Relaxed structures: Au5In

Films of Au5In with (110) faces were cut to different thicknesses. Each has the bulk's composition, and bare surfaces. Indices refer to the conventional cell of the ordered crystal (P2/m). On the cubic axes of the simpler crystal in which In and Au aren't told apart, (110) is of the type {331}. The in-plane lattice was held at the bulk's, and all atoms relaxed.

The (110) surface of Au5In (P2/m), 5.7 Å film, relaxed in r2SCAN (doubtful: the cells may differ in a second way, such as a distortion that only some of them made, so their differences needn't come from the stated change):
12
Lattice="6.6071 -0.0038 0 -1.2513 5.7359 0 0 0 17.7369" pbc="T T F"
Au 5.231 1.189 6.784
Au 4.611 4.058 6.788
Au 0.482 3.109 7.282
In 1.041 0.239 7.485
Au 2.93 2.172 7.947
Au 2.294 5.039 7.875
Au 4.923 1.103 9.79
Au 4.308 3.972 9.862
In 0.205 3.04 10.252
Au 0.765 0.17 10.455
Au 1.99 4.954 10.949
Au 2.622 2.086 10.953

The (110) surface of Au5In (P2/m), 5.7 Å film, relaxed in PBEsol (doubtful: the cells may differ in a second way, such as a distortion that only some of them made, so their differences needn't come from the stated change):
12
Lattice="6.5483 0.0001 0 -1.2369 5.6822 0 0 0 17.7369" pbc="T T F"
Au 5.104 1.165 6.782
Au 4.499 3.997 6.799
Au 0.426 3.062 7.27
In 0.96 0.219 7.526
Au 2.848 2.141 8.023
Au 2.221 4.974 7.952
Au 4.938 1.109 9.714
Au 4.327 3.958 9.785
In 0.277 3.03 10.211
Au 0.811 0.187 10.467
Au 2.049 4.935 10.938
Au 2.681 2.084 10.954

The (110) surface of Au5In (P2/m), 8.5 Å film, relaxed in r2SCAN (doubtful: the cells may differ in a second way, such as a distortion that only some of them made, so their differences needn't come from the stated change):
18
Lattice="6.6071 -0.0038 0 -1.2513 5.7359 0 0 0 20.5747" pbc="T T F"
Au 5.496 1.278 6.721
Au 4.878 4.131 6.755
In 1.408 0.345 7.045
Au 0.808 3.204 7.067
Au 2.551 5.118 7.944
Au 3.175 2.235 8.011
Au 5.389 1.213 9.581
Au 4.75 4.094 9.607
Au 1.248 0.274 10.287
In 0.622 3.142 10.287
Au 3.101 2.186 10.967
Au 2.462 5.067 10.993
Au 5.3 1.162 12.631
Au 4.677 4.045 12.563
In 1.087 0.203 13.53
Au 0.437 3.08 13.508
Au 2.973 2.149 13.819
Au 2.356 5.003 13.854

The (110) surface of Au5In (P2/m), 8.5 Å film, relaxed in PBEsol (doubtful: the cells may differ in a second way, such as a distortion that only some of them made, so their differences needn't come from the stated change):
18
Lattice="6.5483 0.0001 0 -1.2369 5.6822 0 0 0 20.5747" pbc="T T F"
Au 5.165 1.226 6.735
Au 4.552 4.066 6.759
In 1.14 0.311 7.172
Au 0.528 3.136 7.233
Au 2.939 2.197 8.135
Au 2.302 5.041 8.09
Au 5.305 1.196 9.538
Au 4.678 4.051 9.549
Au 1.237 0.272 10.287
In 0.618 3.113 10.287
Au 3.107 2.176 11.026
Au 2.481 5.031 11.037
Au 4.846 4.03 12.44
Au 5.483 1.185 12.485
Au 0.709 3.091 13.342
In 1.333 0.234 13.403
Au 3.233 2.16 13.816
Au 2.62 5.001 13.84

The (110) surface of Au5In (P2/m), 11.4 Å film, relaxed in r2SCAN (doubtful: the cells may differ in a second way, such as a distortion that only some of them made, so their differences needn't come from the stated change):
24
Lattice="6.6071 -0.0038 0 -1.2513 5.7359 0 0 0 23.4126" pbc="T T F"
In 0.924 0.205 6.777
Au 4.93 1.116 6.879
Au 0.276 3.068 6.868
Au 4.292 3.993 6.905
Au 1.972 4.969 8.136
Au 2.601 2.094 8.165
Au 1.006 0.228 9.786
Au 4.882 1.101 9.779
In 0.354 3.075 9.756
Au 4.29 3.99 9.79
Au 2.045 4.962 11.247
Au 2.694 2.12 11.257
Au -0.2 1.433 12.155
Au -0.803 4.327 12.166
Au 4.22 2.449 13.634
Au 1.488 3.325 13.627
Au 3.56 5.295 13.622
In 2.14 0.479 13.657
Au -0.107 1.459 15.247
Au -0.729 4.32 15.276
Au 2.218 0.485 16.545
Au 4.171 2.433 16.533
Au 3.558 5.292 16.508
In 1.57 3.348 16.635

The (110) surface of Au5In (P2/m), 11.4 Å film, relaxed in PBEsol (doubtful: the cells may differ in a second way, such as a distortion that only some of them made, so their differences needn't come from the stated change):
24
Lattice="6.5483 0.0001 0 -1.2369 5.6822 0 0 0 23.4126" pbc="T T F"
In 0.945 0.205 6.826
Au 4.908 1.111 6.934
Au 0.307 3.04 6.914
Au 4.281 3.954 6.958
Au 2.605 2.077 8.22
Au 1.983 4.924 8.188
Au 1.012 0.224 9.815
Au 4.847 1.085 9.796
In 0.361 3.046 9.768
Au 4.258 3.955 9.808
Au 2.677 2.097 11.262
Au 2.036 4.916 11.257
Au -0.203 1.425 12.15
Au -0.799 4.288 12.156
In 2.113 0.476 13.644
Au 4.175 2.437 13.617
Au 1.462 3.298 13.597
Au 3.527 5.249 13.605
Au -0.131 1.444 15.193
Au -0.746 4.28 15.224
Au 2.167 0.482 16.499
Au 4.114 2.41 16.478
Au 3.504 5.25 16.454
In 1.529 3.317 16.586
